MnPdCo6 (P-6m2)

MnPdCo6 was modelled from FePdNi6 (P-6m2) by replacing Fe by Mn, then replacing Ni by Co.

r2SCAN: meta-GGA DFT (VASP), gave the structure
PBEsol: plane-wave DFT (GPAW), relaxed for itself
PET-OMat-S: machine-learned potential, relaxed for itself
OFR2: meta-GGA DFT (VASP), at the r2SCAN geometry

Computing times, on virtual CPUs of a shared AMD EPYC server
Method | k-points | One run
r2SCAN (VASP) | 9×9×9 | not given
PBEsol (GPAW) | 9×9×9 | 4.1 min on 8 CPUs
OFR2 (VASP) | 9×9×9 | not given
PET-OMat-S | n/a | under 1 s on 1 CPU
PBEsol+DMFT (w2dynamics) | 8×8×8 | not given
One run is the wall time to compute the 8-atom cell from scratch, at fixed geometry with those k-points, plus any analysis of its bands, orbitals and charges, which differs between methods. DMFT's k-points and times are for primitive cells, which can have fewer atoms, and one run covers its bands and all the iterations of its loop.

r2SCAN tends to overstate a metal's moments. The formation energy's elemental references include antiferromagnetic fcc Mn. OFR2 is an orbital-free form of r2SCAN, made for metals, which takes the density's Laplacian in place of the kinetic energy density. The density of states is a broadened average over interpolated bands, and can be 20% or more from the value at the Fermi level itself. The spins were started parallel, and another order may lie lower.

Property | r2SCAN | PBEsol | PET-OMat-S | OFR2
Formation energy (eV/atom) | 0.039 | 0.112 | 0.066 | n/a
Spin moment per atom (μB) | 1.88 | 1.58 | n/a | 1.74
Volume per atom (Å³) | 11.78 | 11.24 | 11.68 | n/a
Bulk modulus (GPa) | n/a | n/a | 142 | n/a
Density of states within 0.4 eV of E_F (states/eV per atom) | 0.81 | 1.36 | n/a | 1.05

It has no band gap in r2SCAN, and the states at the Fermi level are mainly Co d. Dynamical mean-field theory (PBEsol+DMFT in w2dynamics; U = 7.3 eV and J = 0.88 eV on Co d; U = 6 eV and J = 0.76 eV on Mn d; U = 5.1 eV and J = 0.7 eV on Pd d) describes the paramagnet at 600 K. Such results depend on U and J. The paramagnet is a metal whose carriers scatter off the localised d electrons of Mn, so no mass enhancement is given. It has unscreened d moments of up to 3.1 μB.

At 0 K, PET-OMat-S finds no imaginary vibration in a supercell of 64 atoms. In r2SCAN it is unstable against its elements.

data_MnPdCo6
_symmetry_space_group_name_H-M 'P-6m2'
_symmetry_Int_Tables_number 187
_cell_length_a 5.089
_cell_length_b 5.089
_cell_length_c 4.2
_cell_angle_alpha 90
_cell_angle_beta 90
_cell_angle_gamma 120
loop_
_atom_site_label
_atom_site_fract_x
_atom_site_fract_y
_atom_site_fract_z
Mn1 0.6667 0.3333 0
Co1 0.1718 0.3436 0
Co2 0.0078 0.5039 0.5
Pd1 0 0 0.5